Relaxed structures: K2LaYO4

In K2LaYO4, every K atom was replaced by Rb or Cs. Each began in the structure of K2LaYO4, and the atoms and the lattice relaxed within its symmetry.

K2LaYO4 (P2/m), relaxed in HSE06 (VASP):
{"group": "P2/m", "cell": {"a": 6.209, "b": 3.578, "c": 6.565, "beta": 108.38}, "sites": [["K", "1a", 0, 0, 0], ["K", "1e", 0.5, 0.5, 0], ["La", "1f", 0, 0.5, 0.5], ["O", "2m", 0.2439, 0, 0.6885], ["O", "2n", 0.2825, 0.5, 0.3132], ["Y", "1g", 0.5, 0, 0.5]]}

K2LaYO4 (P2/m), relaxed in PBEsol (VASP):
{"group": "P2/m", "cell": {"a": 6.182, "b": 3.56, "c": 6.503, "beta": 108.47}, "sites": [["K", "1a", 0, 0, 0], ["K", "1e", 0.5, 0.5, 0], ["La", "1f", 0, 0.5, 0.5], ["O", "2m", 0.2444, 0, 0.6901], ["O", "2n", 0.282, 0.5, 0.3119], ["Y", "1g", 0.5, 0, 0.5]]}

K2LaYO4 (P2/m), relaxed in SCAN+rVV10 (VASP):
{"group": "P2/m", "cell": {"a": 6.196, "b": 3.568, "c": 6.499, "beta": 108.54}, "sites": [["K", "1a", 0, 0, 0], ["K", "1e", 0.5, 0.5, 0], ["La", "1f", 0, 0.5, 0.5], ["O", "2m", 0.2449, 0, 0.6915], ["O", "2n", 0.2816, 0.5, 0.3106], ["Y", "1g", 0.5, 0, 0.5]]}

K2LaYO4 (P2/m), relaxed in revTPSS (VASP):
{"group": "P2/m", "cell": {"a": 6.232, "b": 3.589, "c": 6.58, "beta": 108.4}, "sites": [["K", "1a", 0, 0, 0], ["K", "1e", 0.5, 0.5, 0], ["La", "1f", 0, 0.5, 0.5], ["O", "2m", 0.2442, 0, 0.6896], ["O", "2n", 0.2821, 0.5, 0.3123], ["Y", "1g", 0.5, 0, 0.5]]}

Rb2LaYO4 (P2/m), relaxed in PBEsol (VASP):
{"group": "P2/m", "cell": {"a": 6.22, "b": 3.584, "c": 6.785, "beta": 107.78}, "sites": [["La", "1f", 0, 0.5, 0.5], ["O", "2m", 0.2409, 0, 0.6798], ["O", "2n", 0.2853, 0.5, 0.3217], ["Rb", "1a", 0, 0, 0], ["Rb", "1e", 0.5, 0.5, 0], ["Y", "1g", 0.5, 0, 0.5]]}

Cs2LaYO4 (P2/m), relaxed in PBEsol (VASP):
{"group": "P2/m", "cell": {"a": 6.274, "b": 3.618, "c": 7.109, "beta": 107.13}, "sites": [["Cs", "1a", 0, 0, 0], ["Cs", "1e", 0.5, 0.5, 0], ["La", "1f", 0, 0.5, 0.5], ["O", "2m", 0.2371, 0, 0.6682], ["O", "2n", 0.2889, 0.5, 0.3323], ["Y", "1g", 0.5, 0, 0.5]]}

Cs2LaYO4 (P2/m), relaxed in r2SCAN (VASP):
{"group": "P2/m", "cell": {"a": 6.329, "b": 3.649, "c": 7.196, "beta": 107.05}, "sites": [["Cs", "1a", 0, 0, 0], ["Cs", "1e", 0.5, 0.5, 0], ["La", "1f", 0, 0.5, 0.5], ["O", "2m", 0.2369, 0, 0.6672], ["O", "2n", 0.2894, 0.5, 0.3332], ["Y", "1g", 0.5, 0, 0.5]]}

Cs2LaYO4 (P2/m), relaxed in SCAN+rVV10 (VASP):
{"group": "P2/m", "cell": {"a": 6.303, "b": 3.63, "c": 7.153, "beta": 107.07}, "sites": [["Cs", "1a", 0, 0, 0], ["Cs", "1e", 0.5, 0.5, 0], ["La", "1f", 0, 0.5, 0.5], ["O", "2m", 0.237, 0, 0.668], ["O", "2n", 0.2891, 0.5, 0.3325], ["Y", "1g", 0.5, 0, 0.5]]}

Cs2LaYO4 (P2/m), relaxed in revTPSS (VASP):
{"group": "P2/m", "cell": {"a": 6.328, "b": 3.649, "c": 7.18, "beta": 107.09}, "sites": [["Cs", "1a", 0, 0, 0], ["Cs", "1e", 0.5, 0.5, 0], ["La", "1f", 0, 0.5, 0.5], ["O", "2m", 0.2369, 0, 0.668], ["O", "2n", 0.289, 0.5, 0.3324], ["Y", "1g", 0.5, 0, 0.5]]}

Rb2LaYO4 (P2/m), held on the lattice of K2LaYO4, relaxed in HSE06 (VASP):
{"group": "P2/m", "cell": {"a": 6.209, "b": 3.578, "c": 6.565, "beta": 108.38}, "sites": [["La", "1f", 0, 0.5, 0.5], ["O", "2m", 0.242, 0, 0.6825], ["O", "2n", 0.2844, 0.5, 0.3181], ["Rb", "1a", 0, 0, 0], ["Rb", "1e", 0.5, 0.5, 0], ["Y", "1g", 0.5, 0, 0.5]]}

Rb2LaYO4 (P2/m), held on the lattice of K2LaYO4, relaxed in PBEsol (VASP):
{"group": "P2/m", "cell": {"a": 6.182, "b": 3.56, "c": 6.503, "beta": 108.47}, "sites": [["La", "1f", 0, 0.5, 0.5], ["O", "2m", 0.2424, 0, 0.6838], ["O", "2n", 0.284, 0.5, 0.317], ["Rb", "1a", 0, 0, 0], ["Rb", "1e", 0.5, 0.5, 0], ["Y", "1g", 0.5, 0, 0.5]]}

Rb2LaYO4 (P2/m), held on the lattice of K2LaYO4, relaxed in r2SCAN (VASP):
{"group": "P2/m", "cell": {"a": 6.221, "b": 3.582, "c": 6.547, "beta": 108.46}, "sites": [["La", "1f", 0, 0.5, 0.5], ["O", "2m", 0.2426, 0, 0.6838], ["O", "2n", 0.2842, 0.5, 0.317], ["Rb", "1a", 0, 0, 0], ["Rb", "1e", 0.5, 0.5, 0], ["Y", "1g", 0.5, 0, 0.5]]}
